Hexagonal PuGe2 from first principles

PuGe2 was derived from PuSi2 (P6/mmm) by replacing Si by Ge.

How was it computed?
The geometry is from PBEsol (our DFT code, 420 eV cutoff) under symmetry constraints. Values from the hybrid HISS (our DFT code) follow a separate relaxation.

Computing times, on virtual CPUs of a shared AMD EPYC server
Method | k-points | One run
PBEsol (our DFT code) | 10×10×9 | 38 s on 1 CPU
r2SCAN (VASP) | 10×10×9 | not given
rMS-RPBEl (VASP) | 10×10×9 | not given
HISS (our DFT code) | 8×8×7 | 2.6 min on 12 CPUs
HSE06 (our DFT code) | 8×8×7 | 3.6 min on 8 CPUs
One run is the wall time to compute the 3-atom cell from scratch, at fixed geometry with those k-points, plus any analysis of its bands, orbitals and charges, which differs between methods.

In compounds of U, Np and Pu the orbital moment opposes the spin and is usually the larger, so a spin moment doesn't compare with a measured moment. Several 5f metals to which DFT gives moments, such as δ-Pu and UAl2, really have no magnetic order. Spin-orbit coupling is strong in a 5f shell, and a method leaves it out unless its name or settings say otherwise. Energies that count from Pu use its fcc form with parallel spins, and not the stable α phase. PBEsol: Without a Hubbard U, the 5f levels lie too near the Fermi level, and PBEsol's volumes for magnetic 5f compounds are typically 4 to 5% below the measured ones. HISS: A partly filled 5f shell can settle in one of several states, which need not be the lowest, nor the same in every cell. HISS tends to make a metal's bands too wide and its moments too large, so a GGA is often nearer to measurement. HISS is a doubly range-separated hybrid on PBE, with exact exchange only at middle range. Bulk PuGe2 was computed with parallel spins. At its relaxed geometry under PBEsol, the lower of two antiparallel starts ends about 30 meV per magnetic atom lower, so the moment, gap and stability given are not the ground state's.

Where are the atoms?
The crystal is hexagonal (P6/mmm). Its primitive cell in POSCAR format:
PuGe2
1.0
4.3059 0 0
-2.153 3.729 0
0 0 3.7753
Ge Pu
2 1
Direct
0.6667 0.3333 0.5
0.3333 0.6667 0.5
0 0 0

What does the calculation predict?
Method | Formation energy (eV/atom) | Spin moment per atom (μB) | Volume per atom (Å³) | Bulk modulus (GPa)
PBEsol | −0.470 | 1.85 | 20.21 | 76
HISS | n/a | 1.65 | 22.24 | n/a

It has no band gap in PBEsol, and the states at the Fermi level are mainly Pu f. It has none in HISS either.

What is known of its stability?
At 0 K, PBEsol finds a vibration that is very soft or unstable.